Computed properties of Ru6In5Sn (Cmmm)

This crystal was built from Ru6Al5Ge (Cmmm) by replacing Ge by Sn, then replacing Al by In.

VASP relaxed the cell in r2SCAN, with PBE PAW potentials (Ru_pv, In_d, Sn_d), a 450 eV cutoff, Gaussian smearing of 0.1 eV. A copy was also relaxed with PBEsol (VASP) and the machine-learned potential PET-OMat-S.

Computing times, on virtual CPUs of a shared Intel Xeon server
Method | k-points | One run
r2SCAN (VASP) | 8×8×5 | not given
r2SCAN (GPAW) | 8×8×5 | 9.2 min on 8 CPUs
PBEsol (VASP) | 8×8×5 | not given
PET-OMat-S | n/a | under 1 s on 1 CPU
One run is the wall time to compute the 12-atom cell from scratch, at fixed geometry with those k-points, plus any analysis of its bands, orbitals and charges, which differs between methods.

The density of states is a broadened average over interpolated bands, and can be 20% or more from the value at the Fermi level itself.

The crystal is orthorhombic (Cmmm). Its primitive cell in extended XYZ format, in Å:
12
Lattice="2.2659 -6.8018 0 2.2659 6.8018 0 0 0 6.4138" pbc="T T T"
In 2.266 0 0
In 2.266 -4.534 0
In 2.266 4.534 0
In 2.266 -4.495 3.207
In 2.266 4.495 3.207
Sn 2.266 0 3.207
Ru 0 0 1.648
Ru 0 0 4.766
Ru 2.266 -2.229 1.611
Ru 2.266 2.229 4.803
Ru 2.266 2.229 1.611
Ru 2.266 -2.229 4.803

Formation energy (eV/atom): r2SCAN gives −0.016, PBEsol gives 0.038, PET-OMat-S gives 0.074
Volume per atom (Å³): r2SCAN gives 16.48, PBEsol gives 16.18, PET-OMat-S gives 16.89
Bulk modulus (GPa): PET-OMat-S gives 158
Density of states within 0.4 eV of E_F (states/eV per atom): r2SCAN gives 0.93, PBEsol gives 0.97

It has no band gap in r2SCAN, and the states at the Fermi level are mainly Ru d.

At 0 K, PET-OMat-S finds no imaginary vibration in a supercell of 24 atoms.